Crystal record: Mn2P2As3Br2Cl (Cm)

Mn2P2As3Br2Cl was built from Mn2P2As3Cl3 (Cm; itself made from MnPS3 by substitution) by replacing 66.7% of the Cl by Br in an ordered pattern.

Structure relaxed by rev-vdW-DF2 in the program VASP.

Computing times, on virtual CPUs of a shared server
Method | k-points | One run
rev-vdW-DF2 (VASP) | 6×6×6 | 3.6 min on 12 CPUs
One run is the wall time to compute the 10-atom cell from scratch, at fixed geometry with those k-points, plus any analysis of its bands, orbitals and charges, which differs between methods.

The density of states is a broadened average over interpolated bands, and can be 20% or more from the value at the Fermi level itself. The formation energy's elemental references include the Br2 molecule, antiferromagnetic fcc Mn and orthorhombic P. The spins were started parallel, and another order may lie lower.

data_Mn2P2As3Br2Cl
_symmetry_space_group_name_H-M 'Cm'
_symmetry_Int_Tables_number 8
_cell_length_a 6.812
_cell_length_b 11.644
_cell_length_c 5.573
_cell_angle_alpha 90
_cell_angle_beta 90.24
_cell_angle_gamma 90
loop_
_atom_site_label
_atom_site_fract_x
_atom_site_fract_y
_atom_site_fract_z
P1 0 0 0.0439
P2 0.0049 0 0.5358
Br1 0.2731 0.2765 0.7887
Cl1 0.4466 0 0.8168
Mn1 0.4979 0.1635 0.0843
As1 0.1471 0.1481 0.284
As2 0.7123 0 0.2895

Property | rev-vdW-DF2
Formation energy (eV/atom) | −0.250
Spin moment per atom (μB) | 0.87
Volume per atom (Å³) | 22.11
Density of states within 0.4 eV of E_F (states/eV per atom) | 0.25

It has no band gap in rev-vdW-DF2, and the states at the Fermi level are mainly Mn d and As p.